Relaxed structures: Ba2CaCu2ZnO6

Films of Ba2CaCu2ZnO6 with (101) faces were cut to different thicknesses. Each has the bulk's composition, and bare surfaces. Indices refer to the conventional cell of the ordered crystal (P4/mmm). The in-plane lattice was held at the bulk's, and all atoms relaxed.

Ba2CaCu2ZnO6 (P4/mmm), relaxed in WC (SIESTA):
{"group": "P4/mmm", "cell": {"a": 3.856, "c": 12.346}, "sites": [["Ba", "2g", 0, 0, 0.28], ["Ca", "1a", 0, 0, 0], ["Cu", "2h", 0.5, 0.5, 0.1185], ["O", "2h", 0.5, 0.5, 0.3571], ["O", "4i", 0, 0.5, 0.1259], ["Zn", "1d", 0.5, 0.5, 0.5]]}

The (101) surface of Ba2CaCu2ZnO6 (P4/mmm), 3.7 Å film, relaxed in r2SCAN (our DFT code):
12
Lattice="13.0598 0 0 0 3.8563 0 0 0 15.7913" pbc="T T F"
O 0.789 0 6.567
Cu 0.762 1.928 6.644
Ba 8.559 0 6.942
O 6.99 1.928 7.236
O 10.484 1.928 7.306
Ca 11.913 0 7.896
Zn 5.383 1.928 7.896
O 0.281 1.928 8.485
O 3.776 1.928 8.556
Ba 2.207 0 8.85
Cu 10.003 1.928 9.147
O 9.976 0 9.225

The (101) surface of Ba2CaCu2ZnO6 (P4/mmm), 3.7 Å film, relaxed in PBEsol (our DFT code):
12
Lattice="12.9327 0 0 0 3.8332 0 0 0 15.7913" pbc="T T F"
O 0.8 0 6.568
Cu 0.766 1.917 6.668
Ba 8.476 0 6.941
O 6.933 1.917 7.229
O 10.381 1.917 7.287
Ca 11.797 0 7.896
Zn 5.33 1.917 7.896
O 0.28 1.917 8.504
O 3.728 1.917 8.562
Ba 2.184 0 8.851
Cu 9.895 1.917 9.124
O 9.861 0 9.223

The (101) surface of Ba2CaCu2ZnO6 (P4/mmm), 3.7 Å film, relaxed in WC (SIESTA):
12
Lattice="12.9351 0 0 0 3.8559 0 0 0 15.7913" pbc="T T F"
O 0.838 0 6.606
Cu 0.806 1.928 6.691
Ba 8.473 0 6.879
O 6.927 1.928 7.167
O 10.392 1.928 7.252
Ca 11.799 0 7.896
Zn 5.331 1.928 7.896
O 0.271 1.928 8.539
O 3.736 1.928 8.624
Ba 2.19 0 8.912
Cu 9.856 1.928 9.1
O 9.825 0 9.185

The (101) surface of Ba2CaCu2ZnO6 (P4/mmm), 7.3 Å film, relaxed in r2SCAN (our DFT code):
24
Lattice="13.0598 0 0 0 3.8563 0 0 0 19.4522" pbc="T T F"
O 0.48 0 6.274
Cu 0.452 1.928 6.397
Ba 8.556 0 6.953
O 10.356 1.928 7.42
Ca 11.828 0 7.944
O 7.309 1.928 8.024
O 0.195 1.928 8.364
Ba 2.123 0 8.544
Zn 5.629 1.928 8.642
O 3.819 1.928 8.716
O 9.821 0 9.278
Cu 9.844 1.928 9.257
O 12.857 0 10.174
Cu 12.834 1.928 10.195
O 5.799 1.928 10.736
Zn 3.99 1.928 10.811
Ba 7.495 0 10.908
O 9.423 1.928 11.088
O 2.31 1.928 11.428
Ca 10.85 0 11.508
O 12.322 1.928 12.032
Ba 1.063 0 12.5
Cu 9.167 1.928 13.055
O 9.138 0 13.178

The (101) surface of Ba2CaCu2ZnO6 (P4/mmm), 7.3 Å film, relaxed in PBEsol (our DFT code):
24
Lattice="12.9327 0 0 0 3.8332 0 0 0 19.4522" pbc="T T F"
O 0.503 0 6.282
Cu 0.469 1.917 6.398
Ba 8.48 0 6.96
O 10.263 1.917 7.418
Ca 11.722 0 7.958
O 7.237 1.917 7.983
O 0.205 1.917 8.375
Ba 2.1 0 8.565
Zn 5.572 1.917 8.634
O 3.764 1.917 8.725
Cu 9.754 1.917 9.25
O 9.717 0 9.274
O 12.74 0 10.178
Cu 12.703 1.917 10.203
O 5.761 1.917 10.727
Zn 3.953 1.917 10.819
Ba 7.425 0 10.887
O 9.32 1.917 11.077
Ca 10.735 0 11.494
O 2.288 1.917 11.469
O 12.194 1.917 12.034
Ba 1.045 0 12.492
Cu 9.055 1.917 13.054
O 9.021 0 13.17

The (101) surface of Ba2CaCu2ZnO6 (P4/mmm), 7.3 Å film, relaxed in WC (SIESTA):
24
Lattice="12.9351 0 0 0 3.8559 0 0 0 19.4522" pbc="T T F"
O 0.505 0 6.262
Cu 0.46 1.928 6.361
Ba 8.483 0 6.943
O 10.273 1.928 7.385
Ca 11.729 0 7.957
O 7.295 1.928 8.042
O 0.205 1.928 8.364
Ba 2.092 0 8.576
O 3.771 1.928 8.702
Zn 5.6 1.928 8.662
Cu 9.745 1.928 9.236
O 9.723 0 9.265
O 12.738 0 10.187
Cu 12.717 1.928 10.216
Zn 3.926 1.928 10.79
O 5.756 1.928 10.75
Ba 7.434 0 10.876
O 9.322 1.928 11.088
O 2.231 1.928 11.41
Ca 10.733 0 11.495
O 12.189 1.928 12.068
Ba 1.043 0 12.509
Cu 9.067 1.928 13.091
O 9.022 0 13.19

The (101) surface of Ba2CaCu2ZnO6 (P4/mmm), 11.0 Å film, relaxed in r2SCAN (our DFT code):
36
Lattice="13.0598 0 0 0 3.8563 0 0 0 23.1131" pbc="T T F"
O 0.904 0 6.53
Cu 0.928 1.928 6.642
Ba 8.862 0 6.824
O 10.537 1.928 7.362
O 7.368 1.928 7.851
Ca 12.1 0 7.991
Zn 5.642 1.928 8.149
O 0.377 1.928 8.508
O 4.031 1.928 8.75
Ba 2.334 0 9.051
O 9.926 0 9.166
Cu 9.979 1.928 9.183
O 12.831 0 10.292
Cu 12.816 1.928 10.289
Ba 7.443 0 10.445
O 9.332 1.928 10.963
O 2.455 1.928 11.454
Ca 10.765 0 11.557
Zn 4.236 1.928 11.557
O 6.016 1.928 11.659
O 12.199 1.928 12.15
Ba 1.028 0 12.668
O 8.7 0 12.821
Cu 8.715 1.928 12.825
O 11.605 0 13.947
Cu 11.552 1.928 13.93
Ba 6.137 0 14.062
O 4.44 1.928 14.363
O 8.095 1.928 14.605
Zn 2.829 1.928 14.964
Ca 9.431 0 15.122
O 1.103 1.928 15.262
O 10.994 1.928 15.751
Ba 12.669 0 16.289
Cu 7.543 1.928 16.471
O 7.568 0 16.583

The (101) surface of Ba2CaCu2ZnO6 (P4/mmm), 11.0 Å film, relaxed in PBEsol (our DFT code):
36
Lattice="12.9327 0 0 0 3.8332 0 0 0 23.1131" pbc="T T F"
O 0.933 0 6.543
Cu 0.955 1.917 6.668
Ba 8.772 0 6.859
O 10.443 1.917 7.374
O 7.308 1.917 7.857
Ca 11.994 0 8.005
Zn 5.59 1.917 8.188
O 0.392 1.917 8.521
O 3.985 1.917 8.805
Ba 2.314 0 9.093
O 9.829 0 9.175
Cu 9.894 1.917 9.193
O 12.718 0 10.299
Cu 12.687 1.917 10.294
Ba 7.374 0 10.454
O 9.234 1.917 10.963
O 2.411 1.917 11.457
Ca 10.661 0 11.557
Zn 4.194 1.917 11.557
O 5.977 1.917 11.656
O 12.087 1.917 12.15
Ba 1.015 0 12.66
O 8.604 0 12.814
Cu 8.634 1.917 12.819
O 11.493 0 13.938
Cu 11.427 1.917 13.92
Ba 6.074 0 14.02
O 4.403 1.917 14.308
O 7.996 1.917 14.592
Zn 2.799 1.917 14.925
Ca 9.327 0 15.108
O 1.081 1.917 15.257
O 10.878 1.917 15.739
Ba 12.549 0 16.254
Cu 7.434 1.917 16.445
O 7.456 0 16.57

The (101) surface of Ba2CaCu2ZnO6 (P4/mmm), 11.0 Å film, relaxed in WC (SIESTA):
36
Lattice="12.9351 0 0 0 3.8559 0 0 0 23.1131" pbc="T T F"
O 1.028 0 6.548
Cu 1.04 1.928 6.655
Ba 8.772 0 6.827
O 10.472 1.928 7.328
O 7.312 1.928 7.819
Ca 12.026 0 7.98
Zn 5.602 1.928 8.264
O 0.415 1.928 8.509
O 9.844 0 9.146
O 4.058 1.928 9.063
Ba 2.318 0 9.161
Cu 9.92 1.928 9.169
O 12.716 0 10.292
Cu 12.698 1.928 10.296
Ba 7.381 0 10.437
O 9.248 1.928 10.952
O 2.361 1.928 11.431
Ca 10.663 0 11.557
Zn 4.195 1.928 11.557
O 6.029 1.928 11.682
O 12.078 1.928 12.161
Ba 1.01 0 12.676
O 8.609 0 12.821
Cu 8.628 1.928 12.817
Cu 11.405 1.928 13.944
Ba 6.072 0 13.952
O 11.481 0 13.967
O 4.332 1.928 14.05
O 7.975 1.928 14.604
Zn 2.788 1.928 14.849
Ca 9.3 0 15.133
O 1.078 1.928 15.295
O 10.854 1.928 15.785
Ba 12.553 0 16.286
Cu 7.351 1.928 16.458
O 7.362 0 16.565
